Crystal record: CuIr3 (Pm-3m)

CuIr3 was modelled from Ir (Fm-3m) by replacing 25% of the Ir by Cu in an ordered pattern.

How was it computed?
We optimised the atoms and lattice with plane-wave r2SCAN in VASP, keeping the symmetry. For comparison we relaxed it with PBEsol (Quantum ESPRESSO) and the machine-learned potential PET-MAD-S 1.6.

Computing times, on virtual CPUs of a shared server
Method | k-points | One run
r2SCAN (VASP) | 11×11×11 | not given
r2SCAN (GPAW) | 11×11×11 | 2.4 min on 4 CPUs
PBEsol (Quantum ESPRESSO) | 11×11×11 | not given
PET-MAD-S 1.6 | n/a | under 1 s on 1 CPU
One run is the wall time to compute the 4-atom cell from scratch, at fixed geometry with those k-points, plus any analysis of its bands, orbitals and charges, which differs between methods.

The density of states is a broadened average over interpolated bands, and can be 20% or more from the value at the Fermi level itself.

Where are the atoms?
data_CuIr3
_symmetry_space_group_name_H-M 'Pm-3m'
_symmetry_Int_Tables_number 221
_cell_length_a 3.808
_cell_length_b 3.808
_cell_length_c 3.808
_cell_angle_alpha 90
_cell_angle_beta 90
_cell_angle_gamma 90
loop_
_atom_site_label
_atom_site_fract_x
_atom_site_fract_y
_atom_site_fract_z
Cu1 0 0 0
Ir1 0 0.5 0.5

What is known of its stability?
At 0 K, PBEsol finds no imaginary vibration at the zone centre. In r2SCAN it is unstable against its elements.

What does the calculation predict?
Formation energy (eV/atom): r2SCAN gives 0.214, PBEsol gives 0.231, PET-MAD-S 1.6 gives 0.227
Volume per atom (Å³): r2SCAN gives 13.81, PBEsol gives 13.57, PET-MAD-S 1.6 gives 13.80
Bulk modulus (GPa): PBEsol gives 321, PET-MAD-S 1.6 gives 266
Density of states within 0.4 eV of E_F (states/eV per atom): r2SCAN gives 1.31, PBEsol gives 1.35
Shear modulus (GPa): PBEsol gives 132, PET-MAD-S 1.6 gives 109
Debye temperature from elasticity (K): PBEsol gives 362, PET-MAD-S 1.6 gives 331

It has no band gap in r2SCAN, and the states at the Fermi level are mainly Ir d.